Relaxed structures: Ge2Te3

In Ge2Te3, every Ge atom was replaced by Si, Ti or Pb. Each began in the structure of Ge2Te3, and the atoms and the lattice relaxed within its symmetry.

Ge2Te3 (R-3m), relaxed in r2SCAN+rVV10 (our DFT code):
{"group": "R-3m", "cell": {"a": 3.992, "c": 29.722}, "sites": [["Ge", "6c", 0, 0, 0.3958], ["Te", "3a", 0, 0, 0], ["Te", "6c", 0, 0, 0.218]]}

Ge2Te3 (R-3m), relaxed in rVV10 (our DFT code):
{"group": "R-3m", "cell": {"a": 4.155, "c": 29.003}, "sites": [["Ge", "6c", 0, 0, 0.3992], ["Te", "3a", 0, 0, 0], ["Te", "6c", 0, 0, 0.2122]]}

Ge2Te3 (R-3m), relaxed in vdW-DF3-opt1 (Quantum ESPRESSO):
{"group": "R-3m", "cell": {"a": 4.038, "c": 28.565}, "sites": [["Ge", "6c", 0, 0, 0.3984], ["Te", "3a", 0, 0, 0], ["Te", "6c", 0, 0, 0.2126]]}

Ge2Te3 (R-3m), relaxed in rev-vdW-DF2 (VASP):
{"group": "R-3m", "cell": {"a": 4.067, "c": 28.744}, "sites": [["Ge", "6c", 0, 0, 0.3985], ["Te", "3a", 0, 0, 0], ["Te", "6c", 0, 0, 0.2123]]}

Ge2Te3 (R-3m), relaxed in LDA (SIESTA):
{"group": "R-3m", "cell": {"a": 4.045, "c": 28.045}, "sites": [["Ge", "6c", 0, 0, 0.3987], ["Te", "3a", 0, 0, 0], ["Te", "6c", 0, 0, 0.2113]]}

Si2Te3 (R-3m), relaxed in r2SCAN+rVV10 (our DFT code):
{"group": "R-3m", "cell": {"a": 3.9, "c": 29.741}, "sites": [["Si", "6c", 0, 0, 0.3924], ["Te", "3a", 0, 0, 0], ["Te", "6c", 0, 0, 0.2237]]}

Si2Te3 (R-3m), relaxed in rVV10 (our DFT code):
{"group": "R-3m", "cell": {"a": 3.979, "c": 29.773}, "sites": [["Si", "6c", 0, 0, 0.3945], ["Te", "3a", 0, 0, 0], ["Te", "6c", 0, 0, 0.2207]]}

Si2Te3 (R-3m), relaxed in rev-vdW-DF2 (VASP):
{"group": "R-3m", "cell": {"a": 3.917, "c": 29.458}, "sites": [["Si", "6c", 0, 0, 0.3938], ["Te", "3a", 0, 0, 0], ["Te", "6c", 0, 0, 0.2209]]}

Ti2Te3 (R-3m), spin-polarized, unstable to distortion according to a learned potential, relaxed in r2SCAN+rVV10 (our DFT code):
{"group": "R-3m", "cell": {"a": 3.879, "c": 30.292}, "sites": [["Te", "3a", 0, 0, 0], ["Te", "6c", 0, 0, 0.2203], ["Ti", "6c", 0, 0, 0.3939]]}

Ti2Te3 (R-3m), spin-polarized, unstable to distortion according to a learned potential, relaxed in rVV10 (our DFT code):
{"group": "R-3m", "cell": {"a": 3.907, "c": 30.454}, "sites": [["Te", "3a", 0, 0, 0], ["Te", "6c", 0, 0, 0.2192], ["Ti", "6c", 0, 0, 0.3942]]}

Ti2Te3 (R-3m), spin-polarized, unstable to distortion according to a learned potential, relaxed in rev-vdW-DF2 (VASP):
{"group": "R-3m", "cell": {"a": 3.813, "c": 30.111}, "sites": [["Te", "3a", 0, 0, 0], ["Te", "6c", 0, 0, 0.2184], ["Ti", "6c", 0, 0, 0.3934]]}

Pb2Te3 (R-3m), unstable to distortion according to a learned potential, relaxed in r2SCAN+rVV10 (our DFT code):
{"group": "R-3m", "cell": {"a": 4.496, "c": 28.619}, "sites": [["Pb", "6c", 0, 0, 0.4015], ["Te", "3a", 0, 0, 0], ["Te", "6c", 0, 0, 0.206]]}

Pb2Te3 (R-3m), unstable to distortion according to a learned potential, relaxed in rVV10 (our DFT code):
{"group": "R-3m", "cell": {"a": 4.646, "c": 28.361}, "sites": [["Pb", "6c", 0, 0, 0.4018], ["Te", "3a", 0, 0, 0], ["Te", "6c", 0, 0, 0.2048]]}

Pb2Te3 (R-3m), unstable to distortion according to a learned potential, relaxed in vdW-DF3-opt1 (Quantum ESPRESSO):
{"group": "R-3m", "cell": {"a": 4.564, "c": 27.665}, "sites": [["Pb", "6c", 0, 0, 0.4017], ["Te", "3a", 0, 0, 0], ["Te", "6c", 0, 0, 0.2043]]}

Pb2Te3 (R-3m), unstable to distortion according to a learned potential, relaxed in rev-vdW-DF2 (VASP):
{"group": "R-3m", "cell": {"a": 4.598, "c": 27.69}, "sites": [["Pb", "6c", 0, 0, 0.4017], ["Te", "3a", 0, 0, 0], ["Te", "6c", 0, 0, 0.2043]]}

Pb2Te3 (R-3m), unstable to distortion according to a learned potential, relaxed in LDA (SIESTA):
{"group": "R-3m", "cell": {"a": 4.502, "c": 27.544}, "sites": [["Pb", "6c", 0, 0, 0.4015], ["Te", "3a", 0, 0, 0], ["Te", "6c", 0, 0, 0.2043]]}

Si2Te3 (R-3m), held on the lattice of Ge2Te3, relaxed in r2SCAN+rVV10 (our DFT code):
{"group": "R-3m", "cell": {"a": 3.992, "c": 29.732}, "sites": [["Si", "6c", 0, 0, 0.3918], ["Te", "3a", 0, 0, 0], ["Te", "6c", 0, 0, 0.2253]]}

Si2Te3 (R-3m), held on the lattice of Ge2Te3, relaxed in rVV10 (our DFT code):
{"group": "R-3m", "cell": {"a": 4.155, "c": 29.003}, "sites": [["Si", "6c", 0, 0, 0.3948], ["Te", "3a", 0, 0, 0], ["Te", "6c", 0, 0, 0.2208]]}

Si2Te3 (R-3m), held on the lattice of Ge2Te3, relaxed in rev-vdW-DF2 (VASP):
{"group": "R-3m", "cell": {"a": 4.067, "c": 28.74}, "sites": [["Si", "6c", 0, 0, 0.3937], ["Te", "3a", 0, 0, 0], ["Te", "6c", 0, 0, 0.2214]]}
